Cu2Bi2SnO4SeS (Cmcm)

This crystal was built from Cu2Bi2HfO4Se2 (I4/mmm) by replacing 50% of the Se by S in an ordered pattern, then replacing Hf by Sn.

VASP relaxed the cell in r2SCAN, with PBE PAW potentials (O, S, Cu, Se, Sn_d, Bi_d), a 520 eV cutoff, Gaussian smearing of 0.1 eV. A copy was also relaxed with the machine-learned potential MACE-MPA-0.

Computing times, on virtual CPUs of a shared AMD EPYC server
Method | k-points | One run
r2SCAN (VASP) | 6×6×6 | 12 min on 16 CPUs
r2SCAN+rVV10 (VASP) | 6×6×6 | 12 min on 16 CPUs
TASK (VASP) | 6×6×6 | 12 min on 16 CPUs
MACE-MPA-0 | n/a | under 1 s on 1 CPU
One run is the wall time to compute the 22-atom cell from scratch, at fixed geometry with those k-points, plus any analysis of its bands, orbitals and charges, which differs between methods.

A machine-learned potential finds that this structure, once disturbed, distorts and gains at least 31 meV per atom. The formation energy's elemental references include the S8 molecule. The density of states is a broadened average over interpolated bands, and can be 20% or more from the value at the Fermi level itself.

Method | Formation energy (eV/atom) | Volume per atom (Å³) | Density of states within 0.4 eV of E_F (states/eV per atom)
r2SCAN | −0.967 | 15.06 | 0.17
MACE-MPA-0 | −0.926 | 15.48 | n/a

It has no band gap in r2SCAN.

At 0 K, MACE-MPA-0 finds it unstable, with imaginary vibration at the zone centre (down to 204i cm⁻¹).

The crystal is orthorhombic, Cmcm (No. 63), with a = 5.328 Å, b = 23.384 Å, c = 5.320 Å. Its sites are O 16h (0.250, 0.3034, 0.000); Cu 8e (0.238, 0, 0); Se 4c (0, 0.5673, 1/4); S 4c (0, 0.0650, 3/4); Sn 4c (0, 0.2499, 3/4); Bi 4c (0, 0.3602, 1/4), 4c (0, 0.1404, 1/4).